Relaxed structures: Zr3PdNiCuAl3

One point defect at a time was put into Zr3PdNiCuAl3: Pd-on-Al antisite; Zr vacancy; Zr interstitial. The perfect cell has 27 atoms. Its lattice was held, and the atoms relaxed.

A neutral Pd-on-Al antisite in Zr3PdNiCuAl3 (P-6), 27-atom cell, relaxed in r2SCAN:
27
Lattice="6.6535 0 3.9131 -3.3268 5.7621 3.9131 -3.3268 -5.7621 3.9131" pbc="T T T"
Al 1.6 -0.025 1.935
Al -0.83 1.347 1.921
Al -0.772 -1.387 1.994
Zr 1.395 2.341 3.846
Zr -1.932 -3.45 3.945
Zr 3.932 0.005 3.935
Zr -2.68 0.051 3.943
Ni 0.057 0.095 3.86
Zr -2.001 3.384 3.898
Zr 1.301 -2.344 3.977
Cu 0.008 -3.95 5.847
Pd -3.438 -1.963 5.801
Pd 3.333 -1.915 5.944
Pd -0.749 -1.394 5.86
Al 1.571 0.032 5.881
Al -0.795 1.345 5.875
Cu -3.309 1.935 5.898
Cu 3.318 1.935 5.858
Pd 0.011 3.829 5.855
Zr 1.234 -2.324 7.769
Zr -2.662 -0.004 7.776
Ni 3.311 5.718 7.825
Ni 0.047 0.108 7.879
Zr 1.387 2.371 7.864
Al -0.791 -1.383 9.77
Al 1.596 0.032 9.795
Al -0.819 1.373 9.813

A neutral Pd-on-Al antisite in Zr3PdNiCuAl3 (P-6), 27-atom cell, relaxed in PBEsol:
27
Lattice="6.6361 0 3.8619 -3.3181 5.747 3.8619 -3.3181 -5.747 3.8619" pbc="T T T"
Al 1.609 -0.024 1.905
Al -0.84 1.354 1.893
Al -0.772 -1.391 1.971
Ni 0.059 0.096 3.811
Zr 1.389 2.341 3.792
Zr -1.992 3.37 3.849
Zr -1.932 -3.434 3.895
Zr 1.302 -2.334 3.929
Zr -2.668 0.043 3.901
Zr 3.919 -0.003 3.881
Pd -3.426 -1.957 5.725
Cu 0.009 -3.933 5.765
Pd -0.757 -1.403 5.778
Al 1.579 0.031 5.806
Al -0.799 1.351 5.801
Cu -3.3 1.932 5.828
Cu 3.308 1.929 5.78
Pd 0.014 3.817 5.775
Pd 3.326 -1.908 5.871
Zr 1.23 -2.313 7.661
Zr -2.65 -0.015 7.668
Ni 3.302 5.701 7.723
Ni 0.044 0.103 7.773
Zr 1.378 2.37 7.764
Al -0.791 -1.39 9.643
Al 1.603 0.035 9.669
Al -0.823 1.378 9.687

A neutral Zr vacancy in Zr3PdNiCuAl3 (P-6), 27-atom cell, relaxed in r2SCAN:
26
Lattice="6.6535 0 3.9131 -3.3268 5.7621 3.9131 -3.3268 -5.7621 3.9131" pbc="T T T"
Al -0.783 -1.39 1.982
Al 1.603 0.032 1.963
Al -0.802 1.368 1.96
Zr -2.006 -3.424 3.869
Zr -2.683 0.025 3.908
Ni 0.003 0.035 3.902
Zr 3.954 0.074 3.894
Zr 1.368 2.353 3.923
Zr -1.993 3.407 3.946
Ni -3.322 5.746 3.925
Cu 0.027 -3.816 5.849
Pd 3.26 -1.931 5.778
Al -0.762 -1.396 5.821
Al 1.594 0.029 5.844
Pd -3.332 -1.929 5.872
Al -0.803 1.359 5.908
Cu -3.297 1.93 5.878
Cu 3.345 1.937 5.879
Pd -0.041 3.817 5.95
Zr 1.332 -2.353 7.81
Zr -2.714 0.011 7.848
Ni 0.004 -0.039 7.825
Zr 1.398 2.314 7.856
Al -0.808 1.358 9.741
Al -0.792 -1.396 9.805
Al 1.599 0.005 9.802

A neutral Zr vacancy in Zr3PdNiCuAl3 (P-6), 27-atom cell, relaxed in PBEsol:
26
Lattice="6.6361 0 3.8619 -3.3181 5.747 3.8619 -3.3181 -5.747 3.8619" pbc="T T T"
Al -0.814 1.38 1.929
Al -0.784 -1.4 1.979
Al 1.605 0.025 1.959
Zr -2.015 -3.423 3.821
Zr 3.952 0.079 3.841
Zr -2.689 0.03 3.86
Ni -0.027 0.08 3.856
Zr 1.365 2.363 3.867
Zr -1.976 3.394 3.908
Ni -3.312 5.725 3.878
Pd 3.256 -1.926 5.682
Al -0.759 -1.405 5.721
Al 1.603 0.028 5.745
Cu 0.025 -3.81 5.752
Pd -3.322 -1.925 5.788
Cu -3.291 1.923 5.829
Cu 3.337 1.934 5.797
Al -0.815 1.375 5.862
Pd -0.038 3.809 5.897
Zr 1.341 -2.348 7.689
Ni 0.016 -0.056 7.715
Zr -2.711 -0.013 7.748
Zr 1.409 2.304 7.755
Al -0.813 1.366 9.588
Al -0.787 -1.407 9.677
Al 1.604 0.001 9.675

A neutral Zr interstitial in Zr3PdNiCuAl3 (P-6), 27-atom cell, relaxed in r2SCAN:
28
Lattice="6.6535 0 3.9131 -3.3268 5.7621 3.9131 -3.3268 -5.7621 3.9131" pbc="T T T"
Al -0.792 1.405 1.843
Al -0.814 -1.351 1.877
Al 1.623 0.062 1.94
Zr -2.904 -0.274 3.704
Ni 0.061 -0.125 3.749
Zr -1.985 -3.407 3.832
Zr 3.969 0.104 3.822
Zr 1.62 2.418 3.803
Zr -2.138 3.824 3.775
Zr 1.176 -2.255 3.913
Zr -1.128 1.714 4.545
Pd 3.324 -1.952 5.564
Cu -0.006 -3.834 5.734
Al -0.854 -1.224 5.818
Al 1.518 0.127 5.762
Pd -3.322 -1.979 5.875
Cu 3.438 1.926 5.865
Cu -3.287 1.904 5.963
Pd 0.007 3.787 6.014
Al -0.704 1.453 7.028
Ni 3.267 -5.596 7.73
Zr 1.423 -2.474 7.66
Zr 1.71 2.321 7.845
Ni 0.245 -0.338 7.876
Zr -2.795 -0.096 7.867
Al -0.781 1.359 9.61
Al -0.83 -1.391 9.736
Al 1.682 0.065 9.729

A neutral Zr interstitial in Zr3PdNiCuAl3 (P-6), 27-atom cell, relaxed in PBEsol:
28
Lattice="6.6361 0 3.8619 -3.3181 5.747 3.8619 -3.3181 -5.747 3.8619" pbc="T T T"
Al -0.834 -1.35 1.837
Al -0.785 1.404 1.797
Al 1.638 0.082 1.915
Zr -2.906 -0.313 3.66
Ni 0.061 -0.12 3.691
Zr -1.998 -3.386 3.771
Zr 3.962 0.123 3.764
Zr 1.589 2.414 3.789
Zr -2.104 3.826 3.769
Zr 1.147 -2.244 3.852
Zr -1.177 1.674 4.46
Pd 3.316 -1.958 5.425
Cu -0.017 -3.809 5.656
Al -0.858 -1.239 5.744
Al 1.533 0.112 5.674
Pd -3.32 -1.98 5.816
Cu 3.453 1.924 5.794
Cu -3.283 1.899 5.912
Pd 0.004 3.776 5.964
Al -0.688 1.485 6.927
Ni 3.264 -5.58 7.621
Zr 1.416 -2.452 7.553
Zr 1.74 2.286 7.743
Ni 0.244 -0.321 7.77
Zr -2.761 -0.094 7.771
Al -0.789 1.365 9.491
Al -0.822 -1.401 9.626
Al 1.691 0.061 9.616
